Relaxed structures: ZnO

One point defect at a time was put into ZnO: Zn vacancy; Li interstitial; H interstitial. The perfect cell has 32 atoms. Its lattice was held, and the atoms relaxed.

A neutral Li interstitial in ZnO (F-43m), 32-atom cell, relaxed in PBEsol (VASP):
{"group": "I-43m", "cell": {"a": 9.117}, "sites": [["Li", "2a", 0, 0, 0], ["O", "8c", 0.1191, 0.1191, 0.8809], ["O", "24g", 0.1232, 0.3718, 0.6282], ["Zn", "8c", 0.2461, 0.2461, 0.7539], ["Zn", "12d", 0, 0.25, 0.5], ["Zn", "12e", 0, 0, 0.2658]]}

A neutral H interstitial in ZnO (F-43m), 32-atom cell, relaxed in PBEsol (VASP):
{"group": "R3m", "cell": {"a": 12.894, "c": 7.896}, "sites": [["H", "3a", 0, 0, 0.071], ["O", "3a", 0, 0, 0.1978], ["O", "9b", 0.0826, 0.1653, 0.9151], ["O", "9b", 0.1669, 0.3337, 0.5825], ["O", "9b", 0.1671, 0.0836, 0.5787], ["O", "18c", 0.082, 0.4137, 0.9174], ["Zn", "3a", 0, 0, 0.5221], ["Zn", "9b", 0.0009, 0.5005, 0.4977], ["Zn", "9b", 0.0924, 0.1848, 0.1643], ["Zn", "9b", 0.1685, 0.0842, 0.8307], ["Zn", "18c", 0.0018, 0.2512, 0.4996]]}
